Relaxed structures: PdSe2

A uniaxial stress strained PdSe2 along [100]. Positive strain is tensile. The atoms and the rest of the lattice relaxed, so that the only stress is the imposed one.

PdSe2 (Pbca), relaxed in PBEsol (our DFT code):
{"group": "Pbca", "cell": {"a": 6.139, "b": 6.151, "c": 6.165}, "sites": [["Pd", "4a", 0, 0, 0], ["Se", "8c", 0.1149, 0.6148, 0.1148]]}

PdSe2 (Pbca), relaxed in optB86b-vdW (VASP):
{"group": "Pbca", "cell": {"a": 6.224, "b": 6.224, "c": 6.225}, "sites": [["Pd", "4a", 0, 0, 0], ["Se", "8c", 0.1142, 0.6141, 0.1141]]}

PdSe2 (Pbca), relaxed in optPBE-vdW (VASP):
{"group": "Pbca", "cell": {"a": 6.312, "b": 6.313, "c": 6.315}, "sites": [["Pd", "4a", 0, 0, 0], ["Se", "8c", 0.1125, 0.1126, 0.3875]]}

PdSe2 (Pbca), relaxed in rev-vdW-DF2 (CP2K):
{"group": "Pbca", "cell": {"a": 6.271, "b": 6.273, "c": 6.272}, "sites": [["Pd", "4a", 0, 0, 0], ["Se", "8c", 0.1148, 0.1148, 0.6148]]}

PdSe2 (Pbca), -2% uniaxial strain along [100], relaxed in PBEsol (our DFT code):
{"group": "Pbca", "cell": {"a": 6.026, "b": 6.193, "c": 6.211}, "sites": [["Pd", "4a", 0, 0, 0], ["Se", "8c", 0.1145, 0.1154, 0.3848]]}

PdSe2 (Pbca), -2% uniaxial strain along [100], relaxed in optB86b-vdW (VASP):
{"group": "Pbca", "cell": {"a": 6.101, "b": 6.256, "c": 6.291}, "sites": [["Pd", "4a", 0, 0, 0], ["Se", "8c", 0.1139, 0.1149, 0.3854]]}

PdSe2 (Pbca), -2% uniaxial strain along [100], relaxed in optPBE-vdW (VASP):
{"group": "Pbca", "cell": {"a": 6.193, "b": 6.29, "c": 6.455}, "sites": [["Pd", "4a", 0, 0, 0], ["Se", "8c", 0.1122, 0.1132, 0.3884]]}

PdSe2 (Pbca), -2% uniaxial strain along [100], relaxed in rev-vdW-DF2 (CP2K):
{"group": "Pbca", "cell": {"a": 6.151, "b": 6.307, "c": 6.335}, "sites": [["Pd", "4a", 0, 0, 0], ["Se", "8c", 0.1144, 0.1155, 0.3848]]}

PdSe2 (Pbca), -1% uniaxial strain along [100], relaxed in PBEsol (our DFT code):
{"group": "Pbca", "cell": {"a": 6.088, "b": 6.167, "c": 6.192}, "sites": [["Pd", "4a", 0, 0, 0], ["Se", "8c", 0.1148, 0.1151, 0.3851]]}

PdSe2 (Pbca), -1% uniaxial strain along [100], relaxed in r2SCAN (our DFT code):
{"group": "Pbca", "cell": {"a": 6.18, "b": 6.205, "c": 6.334}, "sites": [["Pd", "4a", 0, 0, 0], ["Se", "8c", 0.1107, 0.1109, 0.3905]]}

PdSe2 (Pbca), +1% uniaxial strain along [100], relaxed in PBEsol (our DFT code):
{"group": "Pbca", "cell": {"a": 6.117, "b": 6.133, "c": 6.211}, "sites": [["Pd", "4a", 0, 0, 0], ["Se", "8c", 0.1148, 0.1149, 0.6148]]}

PdSe2 (Pbca), +1% uniaxial strain along [100], relaxed in optB86b-vdW (VASP):
{"group": "Pbca", "cell": {"a": 6.188, "b": 6.206, "c": 6.288}, "sites": [["Pd", "4a", 0, 0, 0], ["Se", "8c", 0.114, 0.1142, 0.6142]]}

PdSe2 (Pbca), +1% uniaxial strain along [100], relaxed in optPBE-vdW (VASP):
{"group": "Pbca", "cell": {"a": 6.275, "b": 6.293, "c": 6.383}, "sites": [["Pd", "4a", 0, 0, 0], ["Se", "8c", 0.1125, 0.1127, 0.6124]]}

PdSe2 (Pbca), +1% uniaxial strain along [100], relaxed in r2SCAN (our DFT code):
{"group": "Pbca", "cell": {"a": 6.206, "b": 6.207, "c": 6.305}, "sites": [["Pd", "4a", 0, 0, 0], ["Se", "8c", 0.1106, 0.1109, 0.6099]]}

PdSe2 (Pbca), +1% uniaxial strain along [100], relaxed in rev-vdW-DF2 (CP2K):
{"group": "Pbca", "cell": {"a": 6.235, "b": 6.253, "c": 6.339}, "sites": [["Pd", "4a", 0, 0, 0], ["Se", "8c", 0.1146, 0.1148, 0.6149]]}

PdSe2 (Pbca), +2% uniaxial strain along [100], relaxed in PBEsol (our DFT code):
{"group": "Pbca", "cell": {"a": 6.095, "b": 6.108, "c": 6.272}, "sites": [["Pd", "4a", 0, 0, 0], ["Se", "8c", 0.1147, 0.1149, 0.6147]]}

PdSe2 (Pbca), +2% uniaxial strain along [100], relaxed in optB86b-vdW (VASP):
{"group": "Pbca", "cell": {"a": 6.16, "b": 6.183, "c": 6.35}, "sites": [["Pd", "4a", 0, 0, 0], ["Se", "8c", 0.1139, 0.1143, 0.614]]}

PdSe2 (Pbca), +2% uniaxial strain along [100], relaxed in optPBE-vdW (VASP):
{"group": "Pbca", "cell": {"a": 6.248, "b": 6.263, "c": 6.446}, "sites": [["Pd", "4a", 0, 0, 0], ["Se", "8c", 0.1124, 0.1129, 0.6116]]}

PdSe2 (Pbca), +2% uniaxial strain along [100], relaxed in r2SCAN (our DFT code):
{"group": "Pbca", "cell": {"a": 6.169, "b": 6.182, "c": 6.368}, "sites": [["Pd", "4a", 0, 0, 0], ["Se", "8c", 0.1112, 0.1114, 0.6089]]}

PdSe2 (Pbca), +2% uniaxial strain along [100], relaxed in rev-vdW-DF2 (CP2K):
{"group": "Pbca", "cell": {"a": 6.21, "b": 6.229, "c": 6.402}, "sites": [["Pd", "4a", 0, 0, 0], ["Se", "8c", 0.1145, 0.1149, 0.6148]]}

PdSe2 (Pbca), +2% uniaxial strain along [100], other dimensions held, relaxed in PBEsol (our DFT code):
{"group": "Pbca", "cell": {"a": 6.143, "b": 6.272, "c": 6.163}, "sites": [["Pd", "4a", 0, 0, 0], ["Se", "8c", 0.114, 0.1137, 0.6141]]}

PdSe2 (Pbca), +2% uniaxial strain along [100], other dimensions held, relaxed in optB86b-vdW (VASP):
{"group": "Pbca", "cell": {"a": 6.207, "b": 6.35, "c": 6.239}, "sites": [["Pd", "4a", 0, 0, 0], ["Se", "8c", 0.1136, 0.1135, 0.6136]]}

PdSe2 (Pbca), +2% uniaxial strain along [100], other dimensions held, relaxed in optPBE-vdW (VASP):
{"group": "Pbca", "cell": {"a": 6.306, "b": 6.315, "c": 6.446}, "sites": [["Pd", "4a", 0, 0, 0], ["Se", "8c", 0.112, 0.1123, 0.6111]]}

PdSe2 (Pbca), +2% uniaxial strain along [100], other dimensions held, relaxed in r2SCAN (our DFT code):
{"group": "Pbca", "cell": {"a": 6.23, "b": 6.368, "c": 6.234}, "sites": [["Pd", "4a", 0, 0, 0], ["Se", "8c", 0.1106, 0.1089, 0.6103]]}

PdSe2 (Pbca), +2% uniaxial strain along [100], other dimensions held, relaxed in rev-vdW-DF2 (CP2K):
{"group": "Pbca", "cell": {"a": 6.27, "b": 6.402, "c": 6.278}, "sites": [["Pd", "4a", 0, 0, 0], ["Se", "8c", 0.114, 0.1138, 0.6138]]}
